Relaxed structures: HfTiZnGa

In HfTiZnGa, every Ti atom was replaced by Sc, Zr or Ta. Each began in the structure of HfTiZnGa, and the atoms and the lattice relaxed within its symmetry.

HfTiZnGa (I-4m2), relaxed in MS-B86bl (VASP):
{"group": "I-4m2", "cell": {"a": 4.144, "c": 7.752}, "sites": [["Ga", "2c", 0, 0.5, 0.25], ["Hf", "2a", 0, 0, 0], ["Ti", "2b", 0, 0, 0.5], ["Zn", "2d", 0, 0.5, 0.75]]}

HfScZnGa (F-43m), relaxed in PBEsol (our DFT code):
{"group": "F-43m", "cell": {"a": 6.556}, "sites": [["Ga", "4d", 0.25, 0.25, 0.75], ["Hf", "4a", 0, 0, 0], ["Sc", "4b", 0, 0, 0.5], ["Zn", "4c", 0.25, 0.25, 0.25]]}

HfScZnGa (F-43m), relaxed in LDA (VASP):
{"group": "F-43m", "cell": {"a": 6.481}, "sites": [["Ga", "4c", 0.25, 0.25, 0.25], ["Hf", "4a", 0, 0, 0], ["Sc", "4b", 0, 0, 0.5], ["Zn", "4d", 0.25, 0.25, 0.75]]}

HfScZnGa (F-43m), relaxed in MS-B86bl (VASP):
{"group": "F-43m", "cell": {"a": 6.621}, "sites": [["Ga", "4c", 0.25, 0.25, 0.25], ["Hf", "4a", 0, 0, 0], ["Sc", "4b", 0, 0, 0.5], ["Zn", "4d", 0.25, 0.25, 0.75]]}

HfScZnGa (F-43m), relaxed in HSE06 (our DFT code):
{"group": "F-43m", "cell": {"a": 6.637}, "sites": [["Ga", "4c", 0.25, 0.25, 0.25], ["Hf", "4a", 0, 0, 0], ["Sc", "4b", 0, 0, 0.5], ["Zn", "4d", 0.25, 0.25, 0.75]]}

HfZrZnGa (I-4m2), relaxed in PBEsol (our DFT code):
{"group": "I-4m2", "cell": {"a": 4.264, "c": 7.782}, "sites": [["Ga", "2c", 0, 0.5, 0.25], ["Hf", "2a", 0, 0, 0], ["Zn", "2d", 0, 0.5, 0.75], ["Zr", "2b", 0, 0, 0.5]]}

HfZrZnGa (I-4m2), relaxed in LDA (VASP):
{"group": "I-4m2", "cell": {"a": 4.215, "c": 7.729}, "sites": [["Ga", "2c", 0, 0.5, 0.25], ["Hf", "2a", 0, 0, 0], ["Zn", "2d", 0, 0.5, 0.75], ["Zr", "2b", 0, 0, 0.5]]}

HfZrZnGa (I-4m2), relaxed in MS-B86bl (VASP):
{"group": "I-4m2", "cell": {"a": 4.297, "c": 7.83}, "sites": [["Ga", "2c", 0, 0.5, 0.25], ["Hf", "2a", 0, 0, 0], ["Zn", "2d", 0, 0.5, 0.75], ["Zr", "2b", 0, 0, 0.5]]}

HfZrZnGa (I-4m2), relaxed in HSE06 (our DFT code):
{"group": "I-4m2", "cell": {"a": 4.318, "c": 7.876}, "sites": [["Ga", "2c", 0, 0.5, 0.25], ["Hf", "2a", 0, 0, 0], ["Zn", "2d", 0, 0.5, 0.75], ["Zr", "2b", 0, 0, 0.5]]}

HfTaZnGa (I-4m2), relaxed in PBEsol (our DFT code):
{"group": "I-4m2", "cell": {"a": 4.098, "c": 7.86}, "sites": [["Ga", "2c", 0, 0.5, 0.25], ["Hf", "2a", 0, 0, 0], ["Ta", "2b", 0, 0, 0.5], ["Zn", "2d", 0, 0.5, 0.75]]}

HfTaZnGa (I-4m2), relaxed in LDA (VASP):
{"group": "I-4m2", "cell": {"a": 4.062, "c": 7.781}, "sites": [["Ga", "2c", 0, 0.5, 0.25], ["Hf", "2a", 0, 0, 0], ["Ta", "2b", 0, 0, 0.5], ["Zn", "2d", 0, 0.5, 0.75]]}

HfTaZnGa (I-4m2), relaxed in MS-B86bl (VASP):
{"group": "I-4m2", "cell": {"a": 4.112, "c": 7.911}, "sites": [["Ga", "2c", 0, 0.5, 0.25], ["Hf", "2a", 0, 0, 0], ["Ta", "2b", 0, 0, 0.5], ["Zn", "2d", 0, 0.5, 0.75]]}

HfTaZnGa (I-4m2), relaxed in HSE06 (our DFT code):
{"group": "I-4m2", "cell": {"a": 4.128, "c": 8.006}, "sites": [["Ga", "2c", 0, 0.5, 0.25], ["Hf", "2a", 0, 0, 0], ["Ta", "2b", 0, 0, 0.5], ["Zn", "2d", 0, 0.5, 0.75]]}

HfScZnGa (I-4m2), held on the lattice of HfTiZnGa, relaxed in r2SCAN (our DFT code):
{"group": "I-4m2", "cell": {"a": 4.144, "c": 7.733}, "sites": [["Ga", "2c", 0, 0.5, 0.25], ["Hf", "2a", 0, 0, 0], ["Sc", "2b", 0, 0, 0.5], ["Zn", "2d", 0, 0.5, 0.75]]}

HfScZnGa (I-4m2), held on the lattice of HfTiZnGa, relaxed in PBEsol (our DFT code):
{"group": "I-4m2", "cell": {"a": 4.104, "c": 7.708}, "sites": [["Ga", "2c", 0, 0.5, 0.25], ["Hf", "2a", 0, 0, 0], ["Sc", "2b", 0, 0, 0.5], ["Zn", "2d", 0, 0.5, 0.75]]}

HfScZnGa (I-4m2), held on the lattice of HfTiZnGa, relaxed in LDA (VASP):
{"group": "I-4m2", "cell": {"a": 4.053, "c": 7.646}, "sites": [["Ga", "2c", 0, 0.5, 0.25], ["Hf", "2a", 0, 0, 0], ["Sc", "2b", 0, 0, 0.5], ["Zn", "2d", 0, 0.5, 0.75]]}

HfScZnGa (I-4m2), held on the lattice of HfTiZnGa, relaxed in MS-B86bl (VASP):
{"group": "I-4m2", "cell": {"a": 4.144, "c": 7.752}, "sites": [["Ga", "2c", 0, 0.5, 0.25], ["Hf", "2a", 0, 0, 0], ["Sc", "2b", 0, 0, 0.5], ["Zn", "2d", 0, 0.5, 0.75]]}

HfScZnGa (I-4m2), held on the lattice of HfTiZnGa, relaxed in HSE06 (our DFT code):
{"group": "I-4m2", "cell": {"a": 4.154, "c": 7.823}, "sites": [["Ga", "2c", 0, 0.5, 0.25], ["Hf", "2a", 0, 0, 0], ["Sc", "2b", 0, 0, 0.5], ["Zn", "2d", 0, 0.5, 0.75]]}
